Orthorhombic CsFeInF6 from first principles

The starting structure is that of CsCuInF6 (Imma), with Cu replaced by Fe.

VASP relaxed the atoms and the lattice in PBE+U, with PBE PAW potentials (F, Fe_pv, In_d, Cs_sv), a 520 eV cutoff, Gaussian smearing of 0.05 eV, U = 5.3 eV on Fe d and 4×4×4 k-points along the computed cell's own vectors. r2SCAN was run once at that geometry, with no U, from the same starting spins. The spins are collinear and spin–orbit coupling is left out, so no moment has an orbital part. An atom's moment is the part within a sphere round it, so the atoms' moments needn't add up to the cell's. In a test, such moments on V to Ni lay typically 0.2 to 0.4 μB from measured ordered moments. In a test, a search of spin orders like the one below ended with antiparallel spins for three in four known antiferromagnets, and with parallel ones for seven in eight ferromagnets.

Computing times, on virtual CPUs of a shared Intel Xeon server
Method | k-points | Work | Runs | Total CPU time
PBE+U (VASP) | 4×4×4 | 1 cell of 18 atoms, relaxed | 5 | 15 h
r2SCAN (VASP) | 4×4×4 | 1 cell of 18 atoms, fixed geometry | 1 | 2.3 h
A total includes any relaxation, mostly from another method's geometry, and further runs for band edges, spin states, other properties or references, whose cells and meshes can differ.

The PBE+U formation energy is against the pure elements, each relaxed by the same method but with no U on Fe. It includes the fitted corrections of Wang et al. (2021) that the Materials Project uses: −0.462 eV for each F and −2.256 eV for each Fe. In a test on known compounds, such values lay typically 0.05 eV per atom from measured enthalpies, and over 0.18 in one case of ten. It doesn't show whether the crystal is stable against other compounds.

The crystal is orthorhombic (Imma). Its 18-atom cell in POSCAR format:
CsFeInF6
1.0
-3.7786 3.9822 5.5515
3.7786 -3.9822 5.5515
3.7786 3.9822 -5.5515
F Fe In Cs
12 2 2 2
Direct
0.3229 0.0729 0.25
0.9369 0.6869 0.25
0.3237 0.6757 0.2426
0.9331 0.0811 0.2574
0.3237 0.0811 0.648
0.9331 0.6757 0.852
0.6771 0.9271 0.75
0.0631 0.3131 0.75
0.6763 0.3243 0.7574
0.0669 0.9189 0.7426
0.6763 0.9189 0.352
0.0669 0.3243 0.148
0 0 0.5
0 0.5 0
0 0 0
0.5 0 0.5
0.3528 0.6028 0.75
0.6472 0.3972 0.25

Spin moments in μB, in the same order of atoms:
PBE+U: 0.00 0.00 −0.01 0.01 0.01 −0.01 0.00 0.00 −0.01 0.01 0.01 −0.01 3.78 −3.78 0.00 0.00 0.00 0.00
r2SCAN: 0.00 0.00 −0.02 0.02 0.02 −0.02 0.00 0.00 −0.02 0.02 0.02 −0.02 3.69 −3.69 0.00 0.00 0.00 0.00

Net spin moment of the 18-atom cell: PBE+U gives 0.00 μB, r2SCAN gives 0.00 μB
Formation energy: PBE+U gives −2.861 eV/atom
Volume: PBE+U gives 18.56 Å³ per atom

In PBE+U the state given has antiparallel spins that cancel, and a gap at the computed k-points. Its spins started with sizes of 5 μB on Fe. The crystal was first relaxed from a start with parallel spins, and one other pattern of signs was then tried at that geometry. That lay 9 meV per atom of Fe below the first state, so it was relaxed in its turn and is the one given. The first had parallel spins, with a net moment of 8.00 μB for this cell. So small a difference leaves the true order open. The relaxation kept the symmetry of the atoms and their starting spins. Any distortions of under 0.02 Å were then averaged out.